Relaxed structures: Ni2B

The amount of Ga in Ni2B was varied, by putting it in place of one B atom in cells of 24 and 12 atoms. In each cell the atoms and the lattice relaxed.

Ga substituting for B in Ni2B (I4/mcm), 12.5% Ga, relaxed in r2SCAN (VASP):
{"group": "I422", "cell": {"a": 7.103, "c": 8.541}, "sites": [["B", "2b", 0, 0, 0.5], ["B", "4c", 0, 0.5, 0], ["B", "4d", 0, 0.5, 0.25], ["B", "4e", 0, 0, 0.2677], ["Ga", "2a", 0, 0, 0], ["Ni", "16k", 0.082, 0.268, 0.1321], ["Ni", "16k", 0.0848, 0.2488, 0.6228]]}

Ga substituting for B in Ni2B (I4/mcm), 12.5% Ga, relaxed in PBEsol (VASP):
{"group": "I422", "cell": {"a": 7.09, "c": 8.527}, "sites": [["B", "2b", 0, 0, 0.5], ["B", "4c", 0, 0.5, 0], ["B", "4d", 0, 0.5, 0.25], ["B", "4e", 0, 0, 0.2672], ["Ga", "2a", 0, 0, 0], ["Ni", "16k", 0.0821, 0.2679, 0.1322], ["Ni", "16k", 0.085, 0.2489, 0.6227]]}

Ga substituting for B in Ni2B (I4/mcm), 12.5% Ga, relaxed in LDA (CP2K):
{"group": "I422", "cell": {"a": 7.02, "c": 8.446}, "sites": [["B", "2b", 0, 0, 0.5], ["B", "4c", 0, 0.5, 0], ["B", "4d", 0, 0.5, 0.25], ["B", "4e", 0, 0, 0.2682], ["Ga", "2a", 0, 0, 0], ["Ni", "16k", 0.0823, 0.2682, 0.1323], ["Ni", "16k", 0.0855, 0.2489, 0.6227]]}

Ga substituting for B in Ni2B (I4/mcm), 25% Ga, relaxed in r2SCAN (VASP):
{"group": "P422", "cell": {"a": 5.087, "c": 4.358}, "sites": [["B", "1a", 0, 0, 0], ["B", "1c", 0.5, 0.5, 0], ["B", "1d", 0.5, 0.5, 0.5], ["Ga", "1b", 0, 0, 0.5], ["Ni", "8p", 0.1811, 0.352, 0.2389]]}

Ga substituting for B in Ni2B (I4/mcm), 25% Ga, relaxed in PBEsol (VASP):
{"group": "P422", "cell": {"a": 5.078, "c": 4.349}, "sites": [["B", "1a", 0, 0, 0], ["B", "1c", 0.5, 0.5, 0], ["B", "1d", 0.5, 0.5, 0.5], ["Ga", "1b", 0, 0, 0.5], ["Ni", "8p", 0.1809, 0.3522, 0.2388]]}

Ga substituting for B in Ni2B (I4/mcm), 25% Ga, relaxed in LDA (CP2K):
{"group": "P422", "cell": {"a": 5.029, "c": 4.308}, "sites": [["B", "1a", 0, 0, 0], ["B", "1c", 0.5, 0.5, 0], ["B", "1d", 0.5, 0.5, 0.5], ["Ga", "1b", 0, 0, 0.5], ["Ni", "8p", 0.1807, 0.353, 0.2388]]}
